Relaxed structures: GeSi3

In GeSi3, every Ge atom was replaced by C or Sn. Each began in the structure of GeSi3, and the atoms and the lattice relaxed within its symmetry.

SnSi3 (P-4m2), held on the lattice of GeSi3, relaxed in r2SCAN (VASP):
{"group": "P-4m2", "cell": {"a": 3.884, "c": 5.489}, "sites": [["Si", "1d", 0, 0, 0.5], ["Si", "2g", 0, 0.5, 0.7234], ["Sn", "1b", 0.5, 0.5, 0]]}
